Relaxed structures: IrCoNiSi6

Biaxial strain was applied to IrCoNiSi6 in the (001) plane. Positive strain is tensile. The atoms and the rest of the lattice relaxed, so that the only stress is the imposed one.

IrCoNiSi6 (I4mm), relaxed in PBE (GPAW):
{"group": "I4mm", "cell": {"a": 3.869, "c": 16.805}, "sites": [["Co", "2a", 0, 0, 0.3388], ["Ir", "2a", 0, 0, 0.6659], ["Ni", "2a", 0, 0, 0.9955], ["Si", "4b", 0, 0.5, 0.0763], ["Si", "4b", 0, 0.5, 0.2586], ["Si", "4b", 0, 0.5, 0.415]]}

IrCoNiSi6 (I4mm), -3% biaxial strain in the (001) plane, relaxed in PBE (GPAW):
{"group": "I4mm", "cell": {"a": 3.753, "c": 17.474}, "sites": [["Co", "2a", 0, 0, 0.3386], ["Ir", "2a", 0, 0, 0.6662], ["Ni", "2a", 0, 0, 0.9954], ["Si", "4b", 0, 0.5, 0.0757], ["Si", "4b", 0, 0.5, 0.2595], ["Si", "4b", 0, 0.5, 0.4147]]}

IrCoNiSi6 (I4mm), -1.5% biaxial strain in the (001) plane, relaxed in PBE (GPAW):
{"group": "I4mm", "cell": {"a": 3.811, "c": 17.148}, "sites": [["Co", "2a", 0, 0, 0.3387], ["Ir", "2a", 0, 0, 0.666], ["Ni", "2a", 0, 0, 0.9955], ["Si", "4b", 0, 0.5, 0.0759], ["Si", "4b", 0, 0.5, 0.2591], ["Si", "4b", 0, 0.5, 0.4149]]}

IrCoNiSi6 (I4mm), +1.5% biaxial strain in the (001) plane, relaxed in PBE (GPAW):
{"group": "I4mm", "cell": {"a": 3.927, "c": 16.475}, "sites": [["Co", "2a", 0, 0, 0.3389], ["Ir", "2a", 0, 0, 0.6657], ["Ni", "2a", 0, 0, 0.9955], ["Si", "4b", 0, 0.5, 0.0768], ["Si", "4b", 0, 0.5, 0.258], ["Si", "4b", 0, 0.5, 0.4152]]}

IrCoNiSi6 (I4mm), +3% biaxial strain in the (001) plane, relaxed in PBE (GPAW):
{"group": "I4mm", "cell": {"a": 3.985, "c": 16.159}, "sites": [["Co", "2a", 0, 0, 0.3389], ["Ir", "2a", 0, 0, 0.6656], ["Ni", "2a", 0, 0, 0.9956], ["Si", "4b", 0, 0.5, 0.0775], ["Si", "4b", 0, 0.5, 0.2572], ["Si", "4b", 0, 0.5, 0.4153]]}

IrCoNiSi6 (I4mm), +3% biaxial strain in the (001) plane, other dimensions held, relaxed in PBE (GPAW):
{"group": "I4mm", "cell": {"a": 3.985, "c": 16.805}, "sites": [["Co", "2a", 0, 0, 0.3387], ["Ir", "2a", 0, 0, 0.6658], ["Ni", "2a", 0, 0, 0.9957], ["Si", "4b", 0, 0.5, 0.0774], ["Si", "4b", 0, 0.5, 0.2576], ["Si", "4b", 0, 0.5, 0.4149]]}
